Relaxed structures: Ba2SiO4

Biaxial strain was applied to Ba2SiO4 in the (010) plane. Positive strain is tensile. The atoms and the rest of the lattice relaxed, so that the only stress is the imposed one.

Ba2SiO4 (Pnma), relaxed in r2SCAN (GPAW):
{"group": "Pnma", "cell": {"a": 7.559, "b": 5.826, "c": 10.296}, "sites": [["Ba", "4c", 0.0086, 0.75, 0.6937], ["Ba", "4c", 0.1601, 0.25, 0.9156], ["O", "4c", 0.0117, 0.25, 0.5839], ["O", "4c", 0.1932, 0.75, 0.9293], ["O", "8d", 0.1927, 0.5187, 0.1502], ["Si", "4c", 0.2283, 0.25, 0.5796]]}

Ba2SiO4 (Pnma), -1.5% biaxial strain in the (010) plane, relaxed in PBEsol (VASP):
{"group": "Pnma", "cell": {"a": 7.345, "b": 5.829, "c": 10.042}, "sites": [["Ba", "4c", 0.0089, 0.75, 0.6941], ["Ba", "4c", 0.1579, 0.25, 0.9143], ["O", "4c", 0.0052, 0.25, 0.5828], ["O", "4c", 0.1883, 0.75, 0.9273], ["O", "8d", 0.1921, 0.5186, 0.1529], ["Si", "4c", 0.2276, 0.25, 0.5801]]}

Ba2SiO4 (Pnma), -0.75% biaxial strain in the (010) plane, relaxed in PBEsol (VASP):
{"group": "Pnma", "cell": {"a": 7.401, "b": 5.791, "c": 10.118}, "sites": [["Ba", "4c", 0.0088, 0.75, 0.6942], ["Ba", "4c", 0.1588, 0.25, 0.9156], ["O", "4c", 0.0063, 0.25, 0.5832], ["O", "4c", 0.1907, 0.75, 0.9271], ["O", "8d", 0.1919, 0.5171, 0.1513], ["Si", "4c", 0.2275, 0.25, 0.5795]]}

Ba2SiO4 (Pnma), +0.75% biaxial strain in the (010) plane, relaxed in PBEsol (VASP):
{"group": "Pnma", "cell": {"a": 7.513, "b": 5.72, "c": 10.271}, "sites": [["Ba", "4c", 0.0086, 0.75, 0.6945], ["Ba", "4c", 0.1606, 0.25, 0.9186], ["O", "4c", 0.0086, 0.25, 0.5844], ["O", "4c", 0.1958, 0.75, 0.9268], ["O", "8d", 0.1917, 0.514, 0.1481], ["Si", "4c", 0.227, 0.25, 0.5785]]}

Ba2SiO4 (Pnma), +1.5% biaxial strain in the (010) plane, relaxed in PBEsol (VASP) (doubtful):
{"group": "Pnma", "cell": {"a": 7.569, "b": 5.69, "c": 10.348}, "sites": [["Ba", "4c", 0.0083, 0.75, 0.6946], ["Ba", "4c", 0.1615, 0.25, 0.92], ["O", "4c", 0.0096, 0.25, 0.5849], ["O", "4c", 0.1983, 0.75, 0.9269], ["O", "8d", 0.1919, 0.5127, 0.1468], ["Si", "4c", 0.2267, 0.25, 0.5782]]}

Ba2SiO4 (Pnma), +1.5% biaxial strain in the (010) plane, relaxed in r2SCAN (GPAW):
{"group": "Pnma", "cell": {"a": 7.673, "b": 5.761, "c": 10.451}, "sites": [["Ba", "4c", 0.008, 0.75, 0.6937], ["Ba", "4c", 0.1615, 0.25, 0.9184], ["O", "4c", 0.0139, 0.25, 0.585], ["O", "4c", 0.1979, 0.75, 0.9295], ["O", "8d", 0.1928, 0.5159, 0.1476], ["Si", "4c", 0.2278, 0.25, 0.579]]}

Ba2SiO4 (Pnma), +1.5% biaxial strain in the (010) plane, other dimensions held, relaxed in PBEsol (VASP):
{"group": "Pnma", "cell": {"a": 7.569, "b": 5.754, "c": 10.348}, "sites": [["Ba", "4c", 0.0069, 0.75, 0.6953], ["Ba", "4c", 0.1626, 0.25, 0.921], ["O", "4c", 0.009, 0.25, 0.5829], ["O", "4c", 0.1965, 0.75, 0.9277], ["O", "8d", 0.1939, 0.5145, 0.1478], ["Si", "4c", 0.2262, 0.25, 0.5785]]}
